Relaxed structures: Sr4Al6O12S

In Sr4Al6O12S, every Al atom was replaced by Ga or In. Each began in the structure of Sr4Al6O12S, and the atoms and the lattice relaxed within its symmetry.

Sr4Al6O12S (I-43m), relaxed in r2SCAN (VASP):
{"group": "I-43m", "cell": {"a": 9.28}, "sites": [["Al", "12d", 0, 0.25, 0.5], ["O", "24g", 0.0521, 0.3479, 0.3479], ["S", "2a", 0, 0, 0], ["Sr", "8c", 0.1848, 0.1848, 0.8152]]}

Sr4Al6O12S (I-43m), relaxed in PBEsol (VASP):
{"group": "I-43m", "cell": {"a": 9.268}, "sites": [["Al", "12d", 0, 0.25, 0.5], ["O", "24g", 0.0567, 0.3484, 0.3484], ["S", "2a", 0, 0, 0], ["Sr", "8c", 0.1828, 0.1828, 0.8172]]}

Sr4Al6O12S (I-43m), relaxed in SCAN+rVV10 (VASP):
{"group": "I-43m", "cell": {"a": 9.251}, "sites": [["Al", "12d", 0, 0.25, 0.5], ["O", "24g", 0.0523, 0.3476, 0.3476], ["S", "2a", 0, 0, 0], ["Sr", "8c", 0.1847, 0.1847, 0.8153]]}

Sr4Al6O12S (I-43m), relaxed in PBEsol+D3(BJ) (SIESTA):
{"group": "I-43m", "cell": {"a": 9.222}, "sites": [["Al", "12d", 0, 0.25, 0.5], ["O", "24g", 0.0586, 0.3474, 0.3474], ["S", "2a", 0, 0, 0], ["Sr", "8c", 0.1813, 0.1813, 0.8187]]}

Sr4Ga6O12S (I-43m), relaxed in PBEsol (VASP):
{"group": "I-43m", "cell": {"a": 9.475}, "sites": [["Ga", "12d", 0, 0.25, 0.5], ["O", "24g", 0.0713, 0.3487, 0.3487], ["S", "2a", 0, 0, 0], ["Sr", "8c", 0.1768, 0.1768, 0.8232]]}

Sr4Ga6O12S (I-43m), relaxed in SCAN+rVV10 (VASP):
{"group": "I-43m", "cell": {"a": 9.481}, "sites": [["Ga", "12d", 0, 0.25, 0.5], ["O", "24g", 0.0688, 0.3478, 0.3478], ["S", "2a", 0, 0, 0], ["Sr", "8c", 0.1779, 0.1779, 0.8221]]}

Sr4In6O12S (I-43m), relaxed in PBEsol (VASP):
{"group": "I-43m", "cell": {"a": 10.063}, "sites": [["In", "12d", 0, 0.25, 0.5], ["O", "24g", 0.0991, 0.3579, 0.3579], ["S", "2a", 0, 0, 0], ["Sr", "8c", 0.1669, 0.1669, 0.8331]]}

Sr4In6O12S (I-43m), relaxed in SCAN+rVV10 (VASP):
{"group": "I-43m", "cell": {"a": 10.058}, "sites": [["In", "12d", 0, 0.25, 0.5], ["O", "24g", 0.0975, 0.3572, 0.3572], ["S", "2a", 0, 0, 0], ["Sr", "8c", 0.1675, 0.1675, 0.8325]]}

Sr4In6O12S (I-43m), relaxed in PBEsol+D3(BJ) (SIESTA):
{"group": "I-43m", "cell": {"a": 10.027}, "sites": [["In", "12d", 0, 0.25, 0.5], ["O", "24g", 0.1009, 0.3568, 0.3568], ["S", "2a", 0, 0, 0], ["Sr", "8c", 0.1657, 0.1657, 0.8343]]}

Sr4Ga6O12S (I-43m), held on the lattice of Sr4Al6O12S, relaxed in r2SCAN (VASP):
{"group": "I-43m", "cell": {"a": 9.28}, "sites": [["Ga", "12d", 0, 0.25, 0.5], ["O", "24g", 0.0719, 0.3456, 0.3456], ["S", "2a", 0, 0, 0], ["Sr", "8c", 0.1746, 0.1746, 0.8254]]}

Sr4Ga6O12S (I-43m), held on the lattice of Sr4Al6O12S, relaxed in PBEsol (VASP):
{"group": "I-43m", "cell": {"a": 9.268}, "sites": [["Ga", "12d", 0, 0.25, 0.5], ["O", "24g", 0.0741, 0.3467, 0.3467], ["S", "2a", 0, 0, 0], ["Sr", "8c", 0.1738, 0.1738, 0.8262]]}

Sr4Ga6O12S (I-43m), held on the lattice of Sr4Al6O12S, relaxed in SCAN+rVV10 (VASP):
{"group": "I-43m", "cell": {"a": 9.251}, "sites": [["Ga", "12d", 0, 0.25, 0.5], ["O", "24g", 0.0717, 0.3449, 0.3449], ["S", "2a", 0, 0, 0], ["Sr", "8c", 0.1746, 0.1746, 0.8254]]}
